Relaxed structures: Ta5RhPt4

Films of Ta5RhPt4 were cut with (110) or (101) faces. Each has the bulk's composition, and bare surfaces. Indices refer to the conventional cell of the ordered crystal (P4/mmm). On the tetragonal axes of the simpler crystal in which Rh and Pt aren't told apart, (110) is of the type {110} and (101) is of the type {501}. The in-plane lattice was held at the bulk's, and all atoms relaxed.

The (110) surface of Ta5RhPt4 (P4/mmm), 7.9 Å film, relaxed in r2SCAN:
40
Lattice="20.2752 0 0 0 3.9769 0 0 0 18.9382" pbc="T T F"
Ta 0 1.988 6.447
Ta 4.008 1.988 6.48
Ta 8.354 1.988 6.522
Ta 11.921 1.988 6.522
Ta 16.267 1.988 6.48
Pt 2.044 0 6.572
Pt 6.065 0 6.57
Rh 10.138 0 6.556
Pt 14.21 0 6.57
Pt 18.231 0 6.572
Ta 0 0 8.426
Ta 4.077 0 8.449
Ta 16.199 0 8.449
Ta 8.104 0 8.456
Ta 12.171 0 8.456
Pt 2.035 1.988 8.486
Pt 6.095 1.988 8.461
Rh 10.138 1.988 8.49
Pt 14.18 1.988 8.461
Pt 18.24 1.988 8.486
Rh 10.138 0 10.448
Pt 2.035 0 10.452
Pt 6.095 0 10.477
Pt 14.18 0 10.477
Pt 18.24 0 10.452
Ta 0 1.988 10.512
Ta 4.077 1.988 10.489
Ta 8.104 1.988 10.482
Ta 12.171 1.988 10.482
Ta 16.199 1.988 10.489
Ta 8.354 0 12.417
Ta 11.921 0 12.417
Pt 2.044 1.988 12.367
Pt 6.065 1.988 12.368
Rh 10.138 1.988 12.382
Pt 14.21 1.988 12.368
Pt 18.231 1.988 12.367
Ta 0 0 12.491
Ta 4.008 0 12.458
Ta 16.267 0 12.458

The (110) surface of Ta5RhPt4 (P4/mmm), 7.9 Å film, relaxed in PBEsol:
40
Lattice="20.1555 0 0 0 3.9586 0 0 0 18.9382" pbc="T T F"
Ta 0 1.979 6.473
Ta 4.003 1.979 6.491
Ta 8.276 1.979 6.531
Ta 11.879 1.979 6.531
Ta 16.152 1.979 6.491
Pt 2.032 0 6.587
Pt 6.054 0 6.587
Rh 10.078 0 6.571
Pt 14.102 0 6.587
Pt 18.123 0 6.587
Ta 0 0 8.444
Ta 4.056 0 8.453
Ta 8.068 0 8.468
Ta 12.088 0 8.468
Ta 16.1 0 8.453
Pt 2.026 1.979 8.489
Pt 6.061 1.979 8.47
Rh 10.078 1.979 8.492
Pt 14.094 1.979 8.47
Pt 18.13 1.979 8.489
Pt 2.026 0 10.449
Rh 10.078 0 10.447
Pt 18.13 0 10.449
Pt 6.061 0 10.468
Pt 14.094 0 10.468
Ta 0 1.979 10.494
Ta 4.056 1.979 10.485
Ta 8.068 1.979 10.47
Ta 12.088 1.979 10.47
Ta 16.1 1.979 10.485
Ta 4.003 0 12.447
Ta 8.276 0 12.408
Ta 11.879 0 12.408
Ta 16.152 0 12.447
Pt 2.032 1.979 12.351
Pt 6.054 1.979 12.351
Rh 10.078 1.979 12.367
Pt 14.102 1.979 12.351
Pt 18.123 1.979 12.351
Ta 0 0 12.465

The (101) surface of Ta5RhPt4 (P4/mmm), 11.1 Å film, relaxed in PBEsol:
40
Lattice="20.349 0 0 0 2.7992 0 0 0 23.562" pbc="T T F"
Pt 1.979 1.4 6.414
Ta 11.782 0 6.599
Ta 16.004 0 7.089
Pt 5.741 1.4 7.215
Rh 9.772 1.4 7.645
Ta 20.336 0 7.674
Pt 13.783 1.4 7.951
Ta 3.565 0 8.126
Pt 17.987 1.4 8.428
Ta 7.64 0 8.653
Ta 11.514 0 9.223
Pt 1.503 1.4 9.516
Ta 15.605 0 9.692
Pt 5.408 1.4 9.948
Ta 19.597 0 10.398
Rh 9.303 1.4 10.372
Pt 13.355 1.4 10.834
Ta 3.281 0 11.117
Pt 17.394 1.4 11.336
Ta 7.302 0 11.61
Ta 11.121 0 11.952
Pt 1.03 1.4 12.226
Ta 15.143 0 12.445
Pt 5.068 1.4 12.728
Ta 19.175 0 13.164
Rh 9.121 1.4 13.19
Pt 13.016 1.4 13.614
Ta 2.818 0 13.87
Pt 16.921 1.4 14.046
Ta 6.909 0 14.339
Ta 10.783 0 14.909
Pt 0.436 1.4 15.134
Ta 14.858 0 15.436
Pt 4.64 1.4 15.611
Ta 18.436 0 15.888
Rh 8.651 1.4 15.917
Pt 12.683 1.4 16.347
Ta 2.42 0 16.473
Ta 6.642 0 16.963
Pt 16.445 1.4 17.148
